Al3In5Ga2As4Sb6 (Pm)

Al3In5Ga2As4Sb6 was built from In4GaAs2Sb3 (R3m; itself made from InSb by substitution) by replacing 37.5% of the In by Al in an ordered pattern.

We optimised the atoms and lattice with plane-wave r2SCAN in VASP, keeping the symmetry. We then ran the hybrid HSE06 (VASP) on the result. For comparison we relaxed it with PBEsol (VASP).

Computing times, on virtual CPUs of a shared server
Method | k-points | One run
r2SCAN (VASP) | 5×3×1 | not given
r2SCAN (GPAW) | 5×3×1 | 18 min on 8 CPUs
PBEsol (VASP) | 5×3×1 | not given
HSE06 (VASP) | 3×2×1 | not given
One run is the wall time to compute the 20-atom cell from scratch, at fixed geometry with those k-points, plus any analysis of its bands, orbitals and charges, which differs between methods.

The crystal is monoclinic (Pm). Its primitive cell in fractional coordinates:
a, b, c = 4.376, 7.556, 17.963 Å; α, β, γ = 81.98°, 90°, 90°
Ga 0 0.5973 0.1954
Ga 0.5 0.106 0.197
As 0.5 0.2465 0.7578
As 0 0.7516 0.748
As 0 0.3649 0.9519
As 0.5 0.8354 0.9486
Al 0.5 0.5041 0.9917
Al 0 0.198 0.3997
Al 0 0.7978 0.61
In 0 0.0021 0.9931
In 0.5 0.7017 0.401
In 0.5 0.2942 0.6098
In 0 0.4034 0.8023
In 0.5 0.8953 0.7999
Sb 0.5 0.4532 0.1428
Sb 0 0.9494 0.1519
Sb 0 0.5392 0.3444
Sb 0.5 0.0644 0.3458
Sb 0.5 0.6584 0.559
Sb 0 0.1372 0.5498

Ga has 4 Sb at 2.65 to 2.67 Å.

At 0 K, the machine-learned potential PET-MAD-S 1.6 finds no imaginary vibration in a supercell of 40 atoms. Its r2SCAN energy of mixing from In4GaAs2Sb3 and Al4GaAs2Sb3 in the Cm structure is +6 meV/atom.

Method | Band gap (eV) | Formation energy (eV/atom) | Volume per atom (Å³)
r2SCAN | 0.13 | −0.298 | 29.41
HSE06 | 0.51 | n/a | n/a
PBEsol | 0.00 | −0.137 | 29.20

The r2SCAN gap is so narrow that the bands may be crossed or inverted.